Relaxed structures: Ga3AlN4

One point defect at a time was put into strained Ga3AlN4: Al vacancy; Ga-on-Al antisite. The perfect cell has 32 atoms. Its lattice was held, and the atoms relaxed.

Ga3AlN4 (Cmm2), under +1% of biaxial strain in the (110) plane, relaxed in LDA (Quantum ESPRESSO):
{"group": "Cmm2", "cell": {"a": 6.23, "b": 6.332, "c": 4.477}, "sites": [["Al", "2a", 0, 0, 0.0008], ["Ga", "2b", 0, 0.5, 0.0015], ["Ga", "4c", 0.25, 0.25, 0.5012], ["N", "4d", 0.2452, 0, 0.7536], ["N", "4e", 0, 0.245, 0.244]]}

A neutral Al vacancy in Ga3AlN4 (Cmm2), under +1% of biaxial strain in the (110) plane, 32-atom cell, spin-polarized, relaxed in LDA (Quantum ESPRESSO):
{"group": "Fmm2", "cell": {"a": 12.46, "b": 12.664, "c": 8.955}, "sites": [["Al", "4a", 0, 0, 0.4998], ["Al", "8b", 0.25, 0.25, 0.4995], ["Ga", "8c", 0, 0.2494, 0.5021], ["Ga", "8d", 0.2491, 0, 0.9967], ["Ga", "16e", 0.1237, 0.1263, 0.2499], ["Ga", "16e", 0.1268, 0.124, 0.7489], ["N", "8c", 0, 0.1219, 0.3788], ["N", "8c", 0, 0.1391, 0.8618], ["N", "8d", 0.1226, 0, 0.6228], ["N", "8d", 0.1368, 0, 0.1383], ["N", "16e", 0.1279, 0.2498, 0.1228], ["N", "16e", 0.25, 0.1279, 0.3785]]}

A neutral Ga-on-Al antisite in Ga3AlN4 (Cmm2), under +1% of biaxial strain in the (110) plane, 32-atom cell, relaxed in LDA (Quantum ESPRESSO):
{"group": "Fmm2", "cell": {"a": 12.46, "b": 12.664, "c": 8.955}, "sites": [["Al", "4a", 0, 0, 0.4996], ["Al", "8b", 0.25, 0.25, 0.4996], ["Ga", "4a", 0, 0, 0.9994], ["Ga", "8c", 0, 0.2494, 0.4994], ["Ga", "8d", 0.2494, 0, 0.4991], ["Ga", "16e", 0.1252, 0.1254, 0.25], ["Ga", "16e", 0.1254, 0.1252, 0.7487], ["N", "8c", 0, 0.1222, 0.3779], ["N", "8c", 0, 0.1255, 0.8751], ["N", "8d", 0.1223, 0, 0.6234], ["N", "8d", 0.1255, 0, 0.1261], ["N", "16e", 0.1275, 0.2498, 0.1229], ["N", "16e", 0.2498, 0.1276, 0.8783]]}
